Relaxed structures: Cd3SnTe4

In Cd3SnTe4, one Sn atom in 4 was replaced by Al or Sb. All runs used one cell of 32 atoms, in which the atoms and the lattice relaxed.

Al substituting for Sn in Cd3SnTe4 (I-42m), 1 in 4, relaxed in r2SCAN (VASP):
{"group": "I-4m2", "cell": {"a": 9.48, "c": 26.474}, "sites": [["Al", "2a", 0, 0, 0], ["Cd", "4e", 0, 0, 0.2579], ["Cd", "4f", 0, 0.5, 0.5015], ["Cd", "16j", 0.2407, 0.2441, 0.8769], ["Sn", "2b", 0, 0, 0.5], ["Sn", "2c", 0, 0.5, 0.25], ["Sn", "2d", 0, 0.5, 0.75], ["Te", "8i", 0, 0.2277, 0.8131], ["Te", "8i", 0, 0.2384, 0.0565], ["Te", "8i", 0, 0.2426, 0.3216], ["Te", "8i", 0, 0.2654, 0.5663]]}

Al substituting for Sn in Cd3SnTe4 (I-42m), 1 in 4, relaxed in PBEsol (VASP):
{"group": "I-4m2", "cell": {"a": 9.395, "c": 26.168}, "sites": [["Al", "2a", 0, 0, 0], ["Cd", "4e", 0, 0, 0.2578], ["Cd", "4f", 0, 0.5, 0.502], ["Cd", "16j", 0.2409, 0.244, 0.8768], ["Sn", "2b", 0, 0, 0.5], ["Sn", "2c", 0, 0.5, 0.25], ["Sn", "2d", 0, 0.5, 0.75], ["Te", "8i", 0, 0.2277, 0.8131], ["Te", "8i", 0, 0.2404, 0.0568], ["Te", "8i", 0, 0.2424, 0.3215], ["Te", "8i", 0, 0.2647, 0.5665]]}

Sb substituting for Sn in Cd3SnTe4 (I-42m), 1 in 4, relaxed in r2SCAN (VASP):
{"group": "I-4m2", "cell": {"a": 9.615, "c": 26.233}, "sites": [["Cd", "4e", 0, 0, 0.2526], ["Cd", "4f", 0, 0.5, 0.503], ["Cd", "16j", 0.2475, 0.2483, 0.8753], ["Sb", "2a", 0, 0, 0], ["Sn", "2b", 0, 0, 0.5], ["Sn", "2c", 0, 0.5, 0.25], ["Sn", "2d", 0, 0.5, 0.75], ["Te", "8i", 0, 0.2318, 0.8151], ["Te", "8i", 0, 0.2376, 0.3174], ["Te", "8i", 0, 0.264, 0.5667], ["Te", "8i", 0, 0.2646, 0.0623]]}

Sb substituting for Sn in Cd3SnTe4 (I-42m), 1 in 4, relaxed in PBEsol (VASP):
{"group": "I-4m2", "cell": {"a": 9.521, "c": 25.963}, "sites": [["Cd", "4e", 0, 0, 0.2529], ["Cd", "4f", 0, 0.5, 0.5032], ["Cd", "16j", 0.2472, 0.248, 0.8753], ["Sb", "2a", 0, 0, 0], ["Sn", "2b", 0, 0, 0.5], ["Sn", "2c", 0, 0.5, 0.25], ["Sn", "2d", 0, 0.5, 0.75], ["Te", "8i", 0, 0.2319, 0.8149], ["Te", "8i", 0, 0.2381, 0.3175], ["Te", "8i", 0, 0.2635, 0.5668], ["Te", "8i", 0, 0.2648, 0.0623]]}
